Monoclinic In4Al2NSb5 from first principles

In4Al2NSb5 was derived from In4Al2NP5 (Pm; itself made from InP by substitution) by replacing P by Sb.

How was it computed?
The geometry is from r2SCAN (VASP, 520 eV cutoff) under symmetry constraints. Single-point runs followed with the hybrid HSE06 (VASP). Values from PBEsol (VASP) and the machine-learned potential MACE-MPA-0 follow a separate relaxation.

Computing times, on virtual CPUs of a shared Intel Xeon server
Method | k-points | One run
r2SCAN (VASP) | 5×8×3 | not given
r2SCAN (GPAW) | 5×8×3 | 14 min on 8 CPUs
PBEsol (VASP) | 5×8×3 | not given
HSE06 (VASP) | 6×8×4 | not given
MACE-MPA-0 | n/a | under 1 s on 1 CPU
One run is the wall time to compute the 12-atom cell from scratch, at fixed geometry with those k-points, plus any analysis of its bands, orbitals and charges, which differs between methods. HSE06 (VASP) takes its exact exchange from every second k-point along each axis.

HSE06 tends to make a metal's bands too wide and its moments too large, so a GGA is often nearer to measurement. The density of states is a broadened average over interpolated bands, and can be 20% or more from the value at the Fermi level itself.

What does the calculation predict?
Property | r2SCAN | HSE06 | PBEsol | MACE-MPA-0
Formation energy (eV/atom) | −0.085 | n/a | 0.046 | 0.002
Volume per atom (Å³) | 29.35 | n/a | 28.91 | 29.91
Density of states within 0.4 eV of E_F (states/eV per atom) | 0.14 | 0.10 | 0.18 | n/a

It has no band gap in r2SCAN. It has none in HSE06 either.

What is known of its stability?
At 0 K, MACE-MPA-0 finds no imaginary vibration in a supercell of 24 atoms.

Where are the atoms?
The crystal is monoclinic, Pm (No. 6), with a = 7.569 Å, b = 4.355 Å, c = 10.683 Å, β = 90.3°. Its sites are N 1a (0.669, 0, 0.0807); Al 1a (0.337, 0, 0.6818), 1b (0.827, 1/2, 0.6556); Sb 1b (0.510, 1/2, 0.7599), 1a (0.992, 0, 0.7424), 1b (0.817, 1/2, 0.4073), 1a (0.350, 0, 0.4306), 1b (0.170, 1/2, 0.0807); In 1a (0.946, 0, 0.0117), 1b (0.552, 1/2, 0.0252), 1b (0.165, 1/2, 0.3394), 1a (0.665, 0, 0.2849).